Computed properties of CsAgAlF6 (C2)

CsAgAlF6 was modelled from RbAgGaF6 (C2) by replacing Ga by Al, then replacing Rb by Cs.

Our DFT code relaxed the cell in r2SCAN, with our DFT code's soft PAW datasets, plane waves to 500 eV, Gaussian smearing of 0.1 eV. That geometry also served for optB88-vdW (VASP). A copy was also relaxed with the hybrid HSE06 (our DFT code) and PBEsol (our DFT code).

Computing times, on virtual CPUs of a shared AMD EPYC server
Method | k-points | One run
r2SCAN (our DFT code) | 6×6×5 | 62 s on 1 CPU
PBEsol (our DFT code) | 6×6×5 | 46 s on 1 CPU
optB88-vdW (VASP) | 6×6×5 | not given
r2SCAN+SOC (our DFT code) | 6×6×5 | 88 s on 2 CPUs
HSE06 (our DFT code) | 6×6×5 | 1.7 min on 4 CPUs
One run is the wall time to compute the 9-atom cell from scratch, at fixed geometry with those k-points, plus any analysis of its bands, orbitals and charges, which differs between methods.

HSE06 tends to make a metal's bands too wide and its moments too large, so a GGA is often nearer to measurement. The density of states is a broadened average over interpolated bands, and can be 20% or more from the value at the Fermi level itself.

Method | Formation energy (eV/atom) | Volume per atom (Å³) | Density of states at E_F (states/eV per atom) | Highest phonon at Γ (cm⁻¹)
r2SCAN | −2.794 | 18.52 | 0.62 | 616
HSE06 | −2.622 | 18.84 | 0.54 | 617
PBEsol | −2.564 | 18.37 | 0.67 | 601
optB88-vdW | n/a | n/a | 0.74 | n/a

It has no band gap in r2SCAN, and the states at the Fermi level are mainly Ag d and F p. It has none in HSE06 either.

At 0 K, r2SCAN finds a vibration that is very soft or unstable. The machine-learned potential SevenNet-l3i5 relaxes the crystal into a higher symmetry, or very nearly so.

The crystal is monoclinic (C2). Its primitive cell in extended XYZ format, in Å:
9
Lattice="2.8257 -4.6637 0.0042 2.8257 4.6637 0.0042 -0.1413 0 6.3225" pbc="T T T"
F 3.351 -0.147 4.238
F 2.159 -0.147 2.093
F 3.45 -2.683 4.309
F 2.06 -2.683 2.022
F 1.156 -1.552 4.084
F 4.354 -1.552 2.247
Al 2.755 -1.533 3.165
Cs 2.826 4.635 0.004
Ag 2.755 1.603 3.165